Relaxed structures: SrCaSSe

In SrCaSSe, every Ca atom was replaced by Mg or Cd. Each began in the structure of SrCaSSe, and the atoms and the lattice relaxed within its symmetry.

SrCaSSe (R3m), relaxed in TM (VASP):
{"group": "R3m", "cell": {"a": 4.212, "c": 20.673}, "sites": [["Ca", "3a", 0, 0, 0.4941], ["S", "3a", 0, 0, 0.7512], ["Se", "3a", 0, 0, 0.2423], ["Sr", "3a", 0, 0, 0.9999]]}

SrMgSSe (R3m), relaxed in TM (VASP):
{"group": "R3m", "cell": {"a": 4.044, "c": 19.829}, "sites": [["Mg", "3a", 0, 0, 0.5054], ["S", "3a", 0, 0, 0.2422], ["Se", "3a", 0, 0, 0.7652], ["Sr", "3a", 0, 0, 0.9996]]}

SrCdSSe (R3m), relaxed in TM (VASP):
{"group": "R3m", "cell": {"a": 4.166, "c": 19.759}, "sites": [["Cd", "3a", 0, 0, 0.505], ["S", "3a", 0, 0, 0.2459], ["Se", "3a", 0, 0, 0.7628], ["Sr", "3a", 0, 0, 0.9988]]}

SrCdSSe (R3m), relaxed in r2SCAN+D3(BJ)-ATM (our DFT code):
{"group": "R3m", "cell": {"a": 4.161, "c": 19.853}, "sites": [["Cd", "3a", 0, 0, 0.5049], ["S", "3a", 0, 0, 0.2462], ["Se", "3a", 0, 0, 0.7625], ["Sr", "3a", 0, 0, 0.9989]]}
